Relaxed structures: Cu2TiTe3

Sheets with different numbers of layers were taken from layered Cu2TiTe3, stacked as in the bulk. Each sheet stands free in vacuum, and its atoms and in-plane lattice relaxed.

A sheet of Cu2TiTe3 (P21/m), 1 layer, relaxed in r2SCAN+D3(BJ):
12
Lattice="3.8425 0 0 0 11.1074 0 0 0 16.742" pbc="T T F"
Te 2.882 6.19 6.515
Te 0.961 2.688 6.623
Te 0.961 9.955 6.624
Cu 0.961 7.586 7.64
Ti 0.961 4.82 8.143
Cu 0.961 0.72 8.391
Cu 2.882 2.573 8.351
Ti 2.882 9.58 8.599
Cu 2.882 6.814 9.102
Te 2.882 0.604 10.119
Te 2.882 4.445 10.118
Te 0.961 8.21 10.227

A sheet of Cu2TiTe3 (P21/m), 1 layer, relaxed in rVV10:
12
Lattice="3.8646 0 0 0 11.2264 0 0 0 16.742" pbc="T T F"
Te 2.898 6.239 6.469
Te 0.966 2.729 6.573
Te 0.966 10.074 6.567
Cu 0.966 7.678 7.616
Ti 0.966 4.878 8.153
Cu 0.966 0.721 8.388
Cu 2.898 2.607 8.354
Ti 2.898 9.676 8.589
Cu 2.898 6.876 9.126
Te 2.898 0.599 10.169
Te 2.898 4.48 10.175
Te 0.966 8.315 10.273

A sheet of Cu2TiTe3 (P21/m), 2 layers, relaxed in r2SCAN+D3(BJ):
24
Lattice="3.8427 0 0 0 11.0953 0 0 0 23.5688" pbc="T T F"
Te 2.882 6.182 6.546
Te 0.961 9.954 6.608
Te 0.961 2.712 6.652
Cu 0.961 7.585 7.646
Ti 0.961 4.827 8.191
Cu 0.961 0.724 8.386
Cu 2.882 2.59 8.381
Ti 2.882 9.579 8.575
Cu 2.882 6.812 9.137
Te 2.882 0.602 10.11
Te 2.882 4.444 10.167
Te 0.961 8.232 10.215
Te 0.961 2.134 13.402
Te 2.882 9.44 13.354
Te 0.961 5.976 13.459
Cu 0.961 10.861 14.432
Ti 0.961 8.094 14.994
Cu 0.961 3.988 15.188
Cu 2.882 5.853 15.183
Ti 2.882 1.75 15.378
Cu 2.882 10.088 15.922
Te 2.882 3.866 16.917
Te 0.961 0.396 17.023
Te 2.882 7.719 16.96

A sheet of Cu2TiTe3 (P21/m), 2 layers, relaxed in rVV10:
24
Lattice="3.8779 0 0 0 11.2278 0 0 0 23.5688" pbc="T T F"
Te 2.908 6.225 6.465
Te 0.969 10.076 6.514
Te 0.969 2.75 6.571
Cu 0.969 7.675 7.582
Ti 0.969 4.883 8.167
Cu 0.969 0.718 8.345
Cu 2.908 2.622 8.349
Ti 2.908 9.68 8.522
Cu 2.908 6.879 9.117
Te 2.908 0.587 10.12
Te 2.908 4.482 10.19
Te 0.969 8.343 10.221
Te 2.908 9.541 13.348
Te 0.969 2.174 13.379
Te 0.969 6.069 13.448
Cu 0.969 11.005 14.451
Ti 0.969 8.204 15.047
Cu 0.969 4.034 15.22
Cu 2.908 5.938 15.223
Ti 2.908 1.773 15.402
Cu 2.908 10.209 15.987
Te 2.908 3.906 16.997
Te 0.969 0.431 17.104
Te 2.908 7.808 17.054
